Relaxed structures: AgCl

In AgCl, one Ag atom in 16 was replaced by Cd, Au or Pb. All runs used one cell of 32 atoms, in which the atoms and the lattice relaxed.

Cd substituting for Ag in AgCl (Fm-3m), 1 in 16, relaxed in PBEsol (VASP):
{"group": "Im-3m", "cell": {"a": 10.94}, "sites": [["Ag", "6b", 0, 0, 0.5], ["Ag", "24h", 0, 0.2521, 0.2521], ["Cd", "2a", 0, 0, 0], ["Cl", "8c", 0.25, 0.25, 0.25], ["Cl", "12d", 0, 0.25, 0.5], ["Cl", "12e", 0, 0, 0.2457]]}

Au substituting for Ag in AgCl (Fm-3m), 1 in 16, relaxed in PBEsol (VASP):
32
Lattice="5.516 -0.1032 7.6976 -5.5133 -0.1013 7.6957 -5.5133 -7.6958 0.1013" pbc="T T T"
Ag -4.123 -6.757 2.995
Cl -1.378 -3.085 3.101
Cl 1.368 -1.02 4.833
Cl -4.287 -4.866 4.881
Ag -1.387 -4.874 4.889
Ag -1.39 -1.036 4.871
Cl -6.902 -6.714 6.729
Cl -1.382 -6.662 6.678
Ag -4.123 -2.98 6.772
Cl -1.395 -2.974 6.786
Ag 1.329 -2.981 6.771
Ag -4.106 -6.841 6.856
Ag -6.904 -4.957 8.747
Cl -4.145 -4.919 8.731
Ag -1.388 -4.892 8.726
Cl 1.368 -4.916 8.738
Cl -3.926 -1.064 8.674
Ag -1.397 -1.07 8.68
Cl 1.132 -1.067 8.677
Au 4.115 -1.079 8.689
Cl -1.395 -7.109 10.452
Ag -4.177 -2.992 10.602
Ag 1.416 -2.989 10.599
Cl -6.908 -6.872 10.685
Ag -4.184 -6.857 10.692
Cl -1.392 -3.121 10.73
Ag -1.388 -1.116 12.502
Cl 1.368 -1.129 12.525
Cl -3.998 -4.973 12.583
Ag -1.384 -4.968 12.578
Ag -4.175 -6.942 14.552
Cl -1.395 -2.842 14.719

Pb substituting for Ag in AgCl (Fm-3m), 1 in 16, relaxed in PBEsol (VASP):
{"group": "Im-3m", "cell": {"a": 11.013}, "sites": [["Ag", "6b", 0, 0, 0.5], ["Ag", "24h", 0, 0.2538, 0.2538], ["Cl", "8c", 0.25, 0.25, 0.25], ["Cl", "12d", 0, 0.25, 0.5], ["Cl", "12e", 0, 0, 0.2594], ["Pb", "2a", 0, 0, 0]]}
